NaZn2AlS4 (I-42m)

NaZn2AlS4 was modelled from NaMg2AlS4 (I-42m) by replacing Mg by Zn.

Method
We optimised the atoms and lattice with plane-wave r2SCAN in our DFT code, keeping the symmetry. For comparison we relaxed it with the hybrid HSE06 (our DFT code), PBEsol (our DFT code) and the machine-learned potential MACE-MPA-0.

Computing times, on virtual CPUs of a shared Intel Xeon server
Method | k-points | One run
r2SCAN (our DFT code) | 5×5×5 | 57 s on 1 CPU
PBEsol (our DFT code) | 5×5×5 | 39 s on 1 CPU
DSH (VASP) | 3×3×3 | not given
HSE06 (our DFT code) | 3×3×3 | 65 s on 1 CPU
MACE-MPA-0 | n/a | under 1 s on 1 CPU
One run is the wall time to compute the 8-atom cell from scratch, at fixed geometry with those k-points, plus any analysis of its bands, orbitals and charges, which differs between methods. One run of DSH (VASP) leaves out the run for its permittivity. Semilocal runs correct the energies, forces and stresses of HSE06 (our DFT code) for a coarse k-mesh, and a single run's time leaves them out.

The formation energy's elemental references include the S8 molecule. The HSE06 k-mesh is coarse, which can put its gap about 0.05 eV off.

Structure
The crystal is tetragonal (I-42m). Its primitive cell in fractional coordinates:
a, b, c = 6.559, 6.559, 6.559 Å; α, β, γ = 128.41°, 128.41°, 75.96°
Na 0 0 0
Zn 0.25 0.75 0.5
Zn 0.75 0.25 0.5
Al 0.5 0.5 0
S 0.146 0.5898 0
S 0.4102 0.4102 0.5562
S 0.5898 0.146 0
S 0.854 0.854 0.4438

Na has 4 S at 2.63 Å; Al has 4 S at 2.25 Å; Zn has 4 S at 2.37 Å.

Properties
Band gap (eV): r2SCAN gives 2.99, HSE06 gives 3.58, PBEsol gives 2.37
Formation energy (eV/atom): r2SCAN gives −1.168, HSE06 gives −1.122, PBEsol gives −0.973, MACE-MPA-0 gives −0.983
Volume per atom (Å³): r2SCAN gives 21.06, HSE06 gives 21.32, PBEsol gives 20.81, MACE-MPA-0 gives 21.55
Mean static permittivity: r2SCAN gives 7.6, PBEsol gives 8.0
Bulk modulus (GPa): HSE06 gives 61, PBEsol gives 62, MACE-MPA-0 gives 57
Harmonic-mean electron mass (m_e): r2SCAN gives 0.241, HSE06 gives 0.237, PBEsol gives 0.216
Mean electronic permittivity: r2SCAN gives 4.59, PBEsol gives 5.11

In r2SCAN the gap is direct; the valence edge is mainly S p; the conduction edge is mainly Zn s and S s.

Stability
At 0 K, r2SCAN finds no imaginary vibration at the zone centre.